Relaxed structures: Pt7Ni

Biaxial strain was applied to Pt7Ni in the (001) plane. Positive strain is tensile. Indices refer to the conventional cell of the ordered crystal (P2/m). On the cubic axes of the simpler crystal in which Ni and Pt aren't told apart, (001) is of the type {111}. The atoms and the rest of the lattice relaxed, so that the only stress is the imposed one.

Pt7Ni (P2/m), -2% biaxial strain in the (001) plane, spin-polarized, relaxed in PBEsol (VASP):
{"group": "P2/m", "cell": {"a": 4.644, "b": 2.69, "c": 9.271, "beta": 99.89}, "sites": [["Ni", "1f", 0, 0.5, 0.5], ["Pt", "1a", 0, 0, 0], ["Pt", "1e", 0.5, 0.5, 0], ["Pt", "1g", 0.5, 0, 0.5], ["Pt", "2m", 0.2428, 0, 0.739], ["Pt", "2n", 0.251, 0.5, 0.2551]]}

Pt7Ni (P2/m), -1% biaxial strain in the (001) plane, spin-polarized, relaxed in PBEsol (VASP):
{"group": "P2/m", "cell": {"a": 4.691, "b": 2.717, "c": 9.178, "beta": 99.99}, "sites": [["Ni", "1f", 0, 0.5, 0.5], ["Pt", "1a", 0, 0, 0], ["Pt", "1e", 0.5, 0.5, 0], ["Pt", "1g", 0.5, 0, 0.5], ["Pt", "2m", 0.2421, 0, 0.7391], ["Pt", "2n", 0.251, 0.5, 0.2551]]}

Pt7Ni (P2/m), +1% biaxial strain in the (001) plane, spin-polarized, relaxed in PBEsol (VASP):
{"group": "P2/m", "cell": {"a": 4.786, "b": 2.772, "c": 8.999, "beta": 100.32}, "sites": [["Ni", "1f", 0, 0.5, 0.5], ["Pt", "1a", 0, 0, 0], ["Pt", "1e", 0.5, 0.5, 0], ["Pt", "1g", 0.5, 0, 0.5], ["Pt", "2m", 0.2417, 0, 0.7395], ["Pt", "2n", 0.25, 0.5, 0.2551]]}

Pt7Ni (P2/m), +2% biaxial strain in the (001) plane, spin-polarized, relaxed in PBEsol (VASP):
{"group": "P2/m", "cell": {"a": 4.833, "b": 2.799, "c": 8.914, "beta": 100.51}, "sites": [["Ni", "1f", 0, 0.5, 0.5], ["Pt", "1a", 0, 0, 0], ["Pt", "1e", 0.5, 0.5, 0], ["Pt", "1g", 0.5, 0, 0.5], ["Pt", "2m", 0.2414, 0, 0.7396], ["Pt", "2n", 0.2494, 0.5, 0.2552]]}

Pt7Ni (P2/m), +2% biaxial strain in the (001) plane, other dimensions held, spin-polarized, relaxed in PBEsol (VASP):
{"group": "P2/m", "cell": {"a": 4.833, "b": 2.799, "c": 9.093, "beta": 100.34}, "sites": [["Ni", "1f", 0, 0.5, 0.5], ["Pt", "1a", 0, 0, 0], ["Pt", "1e", 0.5, 0.5, 0], ["Pt", "1g", 0.5, 0, 0.5], ["Pt", "2m", 0.2419, 0, 0.7395], ["Pt", "2n", 0.25, 0.5, 0.2552]]}
